Crystal record: La2FeIr4Pb3 (P-4m2)

La2FeIr4Pb3 was derived from La2FeIr4Ge3 (P-4m2) by replacing Ge by Pb.

Our DFT code relaxed the cell in PBEsol, with our DFT code's soft PAW datasets, plane waves to 420 eV, Gaussian smearing of 0.1 eV. A copy was also relaxed with the hybrid HSE06 (our DFT code) and the machine-learned potential PET-OMat-S.

Computing times, on virtual CPUs of a shared AMD EPYC server
Method | k-points | One run
PBEsol (our DFT code) | 8×8×3 | 84 s on 1 CPU
r2SCAN (our DFT code) | 8×8×3 | 1.8 min on 1 CPU
mBEEF (VASP) | 8×8×3 | not given
HSE06 (our DFT code) | 8×8×3 | 1.7 min on 16 CPUs
PET-OMat-S | n/a | under 1 s on 1 CPU
PBEsol+DMFT (w2dynamics) | 8×8×4 | not given
One run is the wall time to compute the 10-atom cell from scratch, at fixed geometry with those k-points, plus any analysis of its bands, orbitals and charges, which differs between methods. DMFT's k-points and times are for primitive cells, which can have fewer atoms, and one run covers its bands and all the iterations of its loop.

A machine-learned potential finds that this structure, once disturbed, distorts and gains at least 17 meV per atom. HSE06 tends to make a metal's bands too wide and its moments too large, so a GGA is often nearer to measurement. Bulk La2FeIr4Pb3 was computed with parallel spins. At its relaxed geometry under PBEsol, the lower of two antiparallel starts ends within 15 meV per magnetic atom, so the true order is left open.

{"space_group": "P-4m2 (No. 115)", "abc_angstrom": [4.333, 4.333, 11.444], "angles": [90, 90, 90], "sites": [["Fe", "1a", 0, 0, 0], ["Pb", "1b", 0.5, 0.5, 0], ["Pb", "2g", 0.5, 0, 0.3642], ["La", "2g", 0, 0.5, 0.2373], ["Ir", "1c", 0.5, 0.5, 0.5], ["Ir", "1d", 0, 0, 0.5], ["Ir", "2g", 0.5, 0, 0.1319]]}

At 0 K, PBEsol finds no imaginary vibration at the zone centre, though r2SCAN in our DFT code finds it unstable, with imaginary vibration at the zone centre (down to 52i cm⁻¹).

Property | Method and value
Formation energy (eV/atom) | PBEsol gives −0.066, HSE06 gives −0.286, PET-OMat-S gives −0.112
Spin moment per atom (μB) | PBEsol gives 0.30, HSE06 gives 0.33
Volume per atom (Å³) | PBEsol gives 21.49, HSE06 gives 21.97, PET-OMat-S gives 22.41
Bulk modulus (GPa) | PBEsol gives 128

It has no band gap in PBEsol. It has none in HSE06 either. Dynamical mean-field theory (PBEsol+DMFT in w2dynamics; U = 6.6 eV and J = 0.82 eV on Fe d; no 4f states) describes the paramagnet at 600 K. Such results depend on U and J. The paramagnet is a bad metal, in which d electrons of Fe scatter too strongly to form quasiparticles, so it has no mass enhancement. It has unscreened d moments of up to 2.6 μB.